Relaxed structures: BiVN2F2

Films of BiVN2F2 with (010) faces were cut to different thicknesses. Each has the bulk's composition, and bare surfaces. Indices refer to the conventional cell of the ordered crystal (Cmmm). The in-plane lattice was held at the bulk's, and all atoms relaxed.

The (010) surface of BiVN2F2 (Cmmm), 3.8 Å film, spin-polarized, relaxed in PBE (Quantum ESPRESSO):
6
Lattice="3.3632 0 0 0 6.7371 0 0 0 15.5538" pbc="T T F"
F 1.682 3.369 6.578
Bi 1.682 0 7.777
N 0 1.515 7.777
V 0 3.369 7.777
N 0 5.222 7.777
F 1.682 3.369 8.976

The (010) surface of BiVN2F2 (Cmmm), 7.5 Å film, spin-polarized, relaxed in PBE (Quantum ESPRESSO):
12
Lattice="3.3632 0 0 0 6.7371 0 0 0 19.3237" pbc="T T F"
F 1.682 3.369 6.074
V 0 3.369 7.195
N 0 1.562 7.528
N 0 5.175 7.528
Bi 1.682 0 8.12
F 1.682 3.369 8.508
F 1.682 0 10.816
Bi 1.682 3.369 11.204
N 0 1.807 11.795
N 0 4.93 11.795
V 0 0 12.129
F 1.682 0 13.25

The (010) surface of BiVN2F2 (Cmmm), 11.3 Å film, spin-polarized, relaxed in PBE (Quantum ESPRESSO):
18
Lattice="3.3632 0 0 0 6.7371 0 0 0 23.0935" pbc="T T F"
F 1.682 3.369 6.636
Bi 1.682 0 7.744
V 0 3.369 7.784
N 0 1.548 8.029
N 0 5.189 8.029
F 1.682 3.369 9.121
F 1.682 0 10.29
V 0 0 11.547
N 0 1.845 11.547
Bi 1.682 3.369 11.547
N 0 4.892 11.547
F 1.682 0 12.803
F 1.682 3.369 13.972
N 0 1.548 15.065
N 0 5.189 15.065
Bi 1.682 0 15.35
V 0 3.369 15.31
F 1.682 3.369 16.457

The (010) surface of BiVN2F2 (Cmmm), 15.1 Å film, spin-polarized, relaxed in PBE (Quantum ESPRESSO):
24
Lattice="3.3632 0 0 0 6.7371 0 0 0 26.8634" pbc="T T F"
F 1.682 3.369 6.727
Bi 1.682 0 7.319
N 0 1.517 7.85
V 0 3.369 7.875
N 0 5.22 7.85
F 1.682 3.369 9.182
F 1.682 0 10.277
V 0 0 11.436
N 0 1.838 11.556
Bi 1.682 3.369 11.627
N 0 4.899 11.556
F 1.682 0 12.759
F 1.682 3.369 14.104
Bi 1.682 0 15.237
N 0 1.531 15.308
N 0 5.206 15.308
V 0 3.369 15.428
F 1.682 3.369 16.586
F 1.682 0 17.682
V 0 0 18.988
N 0 1.851 19.013
N 0 4.886 19.013
Bi 1.682 3.369 19.544
F 1.682 0 20.136
